Ga2S5 (C2/m)

Ga2S5 was built from Ga2Se5 (C2/m) by replacing Se by S.

The geometry is from r2SCAN+D3(BJ) (our DFT code, 500 eV cutoff) under symmetry constraints. Values from the hybrid HSE06+D3(BJ) (our DFT code) and rVV10 (our DFT code) follow a separate relaxation.

Computing times, on virtual CPUs of a shared AMD EPYC server
Method | k-points | One run
r2SCAN+D3(BJ) (our DFT code) | 7×7×7 | 77 s on 1 CPU
r2SCAN+D3(BJ) (GPAW) | 7×7×7 | not given
rVV10 (our DFT code) | 7×7×7 | 60 s on 1 CPU
r2SCAN+D4 (VASP) | 7×7×7 | not given
rMGGAC (VASP) | 7×7×7 | not given
r2SCAN0 (VASP) | 4×4×4 | not given
HSE06+D3(BJ) (our DFT code) | 4×4×4 | 52 s on 1 CPU
One run is the wall time to compute the 7-atom cell from scratch, at fixed geometry with those k-points, plus any analysis of its bands, orbitals and charges, which differs between methods. Semilocal runs correct the energies, forces and stresses of HSE06+D3(BJ) (our DFT code) for a coarse k-mesh, and a single run's time leaves them out.

A machine-learned potential finds that this structure, once disturbed, distorts and gains at least 57 meV per atom. The formation energy's elemental references include the S8 molecule. HSE06+D3(BJ) (our DFT code): In tests on layered crystals, this functional made a layer's own lattice about 1% too small, and put the layers about 3% too close. The HSE06+D3(BJ) k-mesh is coarse, which can put its gap about 0.05 eV off.

The crystal is monoclinic (C2/m). Its primitive cell in extended XYZ format, in Å:
7
Lattice="0 -3.549 0 -5.9773 1.7745 -0.0109 -0.9236 1.7745 -7.0261" pbc="T T T"
Ga -5.427 0 -2.762
Ga -1.474 0 -4.275
S 0 0 0
S -1.813 -1.774 -2.843
S -5.088 1.774 -4.194
S -2.424 0 -6.267
S -4.477 0 -0.77

Band gap (eV): r2SCAN+D3(BJ) gives 1.66, HSE06+D3(BJ) gives 2.11, rVV10 gives 1.23
Formation energy (eV/atom): r2SCAN+D3(BJ) gives −0.517, HSE06+D3(BJ) gives −0.527, rVV10 gives −0.470
Volume per atom (Å³): r2SCAN+D3(BJ) gives 21.29, HSE06+D3(BJ) gives 20.29, rVV10 gives 21.98
Bulk modulus (GPa): HSE06+D3(BJ) gives 27, rVV10 gives 25

In r2SCAN+D3(BJ) the gap is indirect; the valence edge is mainly S p; the conduction edge is mainly S p. r2SCAN0 typically makes a semiconductor's gap 0.7 eV too wide. The hybrid r2SCAN0 in the program VASP disagrees on the band gap, giving 2.97 eV.

At 0 K, r2SCAN+D3(BJ) finds it unstable, with imaginary vibration at the zone centre (down to 269i cm⁻¹).